Crystal record: Cs2NaTaTe2Se2 (C2)

This crystal was built from K2NaNbSe4 (I-42m) by replacing K by Cs, then replacing Nb by Ta, then replacing 50% of the Se by Te in an ordered pattern.

Structure relaxed by r2SCAN in our DFT code. Also run on that structure: the hybrid HSE06 (VASP) and PBEsol+SOC (GPAW). Relaxed separately: PBEsol (our DFT code).

Computing times, on virtual CPUs of a shared AMD EPYC server
Method | k-points | One run
r2SCAN (our DFT code) | 4×4×4 | 95 s on 1 CPU
PBEsol (our DFT code) | 4×4×4 | 57 s on 1 CPU
PBEsol+SOC (GPAW) | 4×4×4 | not given
SCAN (VASP) | 4×4×4 | not given
TM (VASP) | 4×4×4 | not given
HSE06 (VASP) | 3×3×3 | not given
MN12-SX (VASP) | 3×3×3 | not given
One run is the wall time to compute the 8-atom cell from scratch, at fixed geometry with those k-points, plus any analysis of its bands, orbitals and charges, which differs between methods.

The crystal is monoclinic (C2). Its primitive cell in POSCAR format:
Cs2NaTaTe2Se2
1.0
-4.3698 4.599 3.7092
4.5943 -4.599 3.9687
4.3698 4.599 -3.7092
Na Cs Te Se Ta
1 2 2 2 1
Direct
0.9663 0 0.9663
0.0238 0.5 0.5238
0.4595 0 0.4595
0.4708 0.1371 0.9992
0.862 0.8629 0.3336
0.1645 0.4623 0.0103
0.548 0.5377 0.7022
0.505 0.5 0.005

Property | Method and value
Band gap (eV) | r2SCAN gives 1.99, HSE06 gives 2.43, PBEsol gives 1.63, PBEsol+SOC gives 1.50
Formation energy (eV/atom) | r2SCAN gives −1.127, PBEsol gives −0.881
Volume per atom (Å³) | r2SCAN gives 39.53, PBEsol gives 37.38
Mean static permittivity | r2SCAN gives 7.6, PBEsol gives 8.4
Bulk modulus (GPa) | PBEsol gives 13
Harmonic-mean electron mass (m_e) | r2SCAN gives 0.863, PBEsol gives 0.823
Harmonic-mean hole mass (m_e) | r2SCAN gives 1.01, PBEsol gives 0.85

In r2SCAN the gap is direct; the valence edge is mainly Te p and Se p; the conduction edge is mainly Ta d.

At 0 K, r2SCAN finds no imaginary vibration at the zone centre, though the machine-learned potential PET-OMat-S finds a vibration that is very soft or unstable.